Relaxed structures: Al2InAs3

A uniaxial stress strained Al2InAs3 along [001]. Positive strain is tensile. Indices refer to the conventional cell of the ordered crystal (Cmc21). The atoms and the rest of the lattice relaxed, so that the only stress is the imposed one.

Al2InAs3 (Cmc21), -1.5% uniaxial strain along [001], relaxed in HSE06 (our DFT code):
{"group": "Cmc2_1", "cell": {"a": 12.343, "b": 7.131, "c": 6.64}, "sites": [["Al", "8b", 0.1691, 0.3355, 0.4989], ["As", "4a", 0, 0.1843, 0.3936], ["As", "8b", 0.176, 0.3427, 0.868], ["In", "4a", 0, 0.1721, 0.9989]]}

Al2InAs3 (Cmc21), -1.5% uniaxial strain along [001], relaxed in PBEsol (GPAW):
{"group": "Cmc2_1", "cell": {"a": 12.323, "b": 7.119, "c": 6.634}, "sites": [["Al", "8b", 0.169, 0.3353, 0.4989], ["As", "4a", 0, 0.1831, 0.3929], ["As", "8b", 0.1755, 0.3424, 0.8682], ["In", "4a", 0, 0.1721, 0.9991]]}

Al2InAs3 (Cmc21), -1.5% uniaxial strain along [001], relaxed in r2SCAN (our DFT code):
{"group": "Cmc2_1", "cell": {"a": 12.334, "b": 7.125, "c": 6.641}, "sites": [["Al", "8b", 0.1691, 0.3357, 0.4991], ["As", "4a", 0, 0.1849, 0.3938], ["As", "8b", 0.1763, 0.3429, 0.8677], ["In", "4a", 0, 0.1721, 0.9989]]}

Al2InAs3 (Cmc21), -0.75% uniaxial strain along [001], relaxed in HSE06 (our DFT code):
{"group": "Cmc2_1", "cell": {"a": 12.324, "b": 7.119, "c": 6.691}, "sites": [["Al", "8b", 0.1691, 0.3356, 0.4995], ["As", "4a", 0, 0.1843, 0.3928], ["As", "8b", 0.176, 0.3426, 0.8672], ["In", "4a", 0, 0.1721, 0]]}

Al2InAs3 (Cmc21), -0.75% uniaxial strain along [001], relaxed in PBEsol (GPAW):
{"group": "Cmc2_1", "cell": {"a": 12.303, "b": 7.107, "c": 6.684}, "sites": [["Al", "8b", 0.169, 0.3354, 0.4995], ["As", "4a", 0, 0.1832, 0.3921], ["As", "8b", 0.1755, 0.3423, 0.8674], ["In", "4a", 0, 0.1721, 0.0002]]}

Al2InAs3 (Cmc21), -0.75% uniaxial strain along [001], relaxed in r2SCAN (our DFT code):
{"group": "Cmc2_1", "cell": {"a": 12.315, "b": 7.114, "c": 6.691}, "sites": [["Al", "8b", 0.1692, 0.3357, 0.4996], ["As", "4a", 0, 0.1849, 0.3931], ["As", "8b", 0.1762, 0.3428, 0.8669], ["In", "4a", 0, 0.1721, 0]]}

Al2InAs3 (Cmc21), +0.75% uniaxial strain along [001], relaxed in HSE06 (our DFT code):
{"group": "Cmc2_1", "cell": {"a": 12.288, "b": 7.098, "c": 6.792}, "sites": [["Al", "8b", 0.1692, 0.3358, 0.5005], ["As", "4a", 0, 0.1844, 0.3915], ["As", "8b", 0.1759, 0.3425, 0.8659], ["In", "4a", 0, 0.1722, 0.0019]]}

Al2InAs3 (Cmc21), +0.75% uniaxial strain along [001], relaxed in PBEsol (GPAW):
{"group": "Cmc2_1", "cell": {"a": 12.264, "b": 7.084, "c": 6.785}, "sites": [["Al", "8b", 0.1692, 0.3356, 0.5007], ["As", "4a", 0, 0.1834, 0.3907], ["As", "8b", 0.1755, 0.3422, 0.866], ["In", "4a", 0, 0.1721, 0.0021]]}

Al2InAs3 (Cmc21), +0.75% uniaxial strain along [001], relaxed in r2SCAN (our DFT code):
{"group": "Cmc2_1", "cell": {"a": 12.28, "b": 7.093, "c": 6.792}, "sites": [["Al", "8b", 0.1693, 0.3359, 0.5006], ["As", "4a", 0, 0.185, 0.3918], ["As", "8b", 0.1762, 0.3427, 0.8656], ["In", "4a", 0, 0.1722, 0.0019]]}

Al2InAs3 (Cmc21), +1.5% uniaxial strain along [001], relaxed in HSE06 (our DFT code):
{"group": "Cmc2_1", "cell": {"a": 12.271, "b": 7.088, "c": 6.842}, "sites": [["Al", "8b", 0.1693, 0.3359, 0.501], ["As", "4a", 0, 0.1844, 0.3909], ["As", "8b", 0.1759, 0.3424, 0.8653], ["In", "4a", 0, 0.1722, 0.0027]]}

Al2InAs3 (Cmc21), +1.5% uniaxial strain along [001], relaxed in PBEsol (GPAW):
{"group": "Cmc2_1", "cell": {"a": 12.246, "b": 7.073, "c": 6.836}, "sites": [["Al", "8b", 0.1692, 0.3357, 0.5012], ["As", "4a", 0, 0.1834, 0.39], ["As", "8b", 0.1754, 0.3421, 0.8654], ["In", "4a", 0, 0.1721, 0.0029]]}

Al2InAs3 (Cmc21), +1.5% uniaxial strain along [001], relaxed in r2SCAN (our DFT code):
{"group": "Cmc2_1", "cell": {"a": 12.263, "b": 7.083, "c": 6.843}, "sites": [["Al", "8b", 0.1694, 0.336, 0.5011], ["As", "4a", 0, 0.185, 0.3912], ["As", "8b", 0.1762, 0.3426, 0.865], ["In", "4a", 0, 0.1723, 0.0028]]}

Al2InAs3 (Cmc21), +1.5% uniaxial strain along [001], other dimensions held, relaxed in HSE06 (our DFT code):
{"group": "Cmc2_1", "cell": {"a": 12.306, "b": 7.109, "c": 6.842}, "sites": [["Al", "8b", 0.1693, 0.3359, 0.5008], ["As", "4a", 0, 0.1844, 0.3911], ["As", "8b", 0.1759, 0.3424, 0.8656], ["In", "4a", 0, 0.1722, 0.0024]]}

Al2InAs3 (Cmc21), +1.5% uniaxial strain along [001], other dimensions held, relaxed in PBEsol (GPAW):
{"group": "Cmc2_1", "cell": {"a": 12.283, "b": 7.096, "c": 6.836}, "sites": [["Al", "8b", 0.1692, 0.3357, 0.501], ["As", "4a", 0, 0.1834, 0.3902], ["As", "8b", 0.1754, 0.3421, 0.8657], ["In", "4a", 0, 0.172, 0.0026]]}

Al2InAs3 (Cmc21), +1.5% uniaxial strain along [001], other dimensions held, relaxed in r2SCAN (our DFT code):
{"group": "Cmc2_1", "cell": {"a": 12.297, "b": 7.103, "c": 6.843}, "sites": [["Al", "8b", 0.1693, 0.336, 0.5009], ["As", "4a", 0, 0.185, 0.3914], ["As", "8b", 0.1762, 0.3426, 0.8653], ["In", "4a", 0, 0.1722, 0.0025]]}
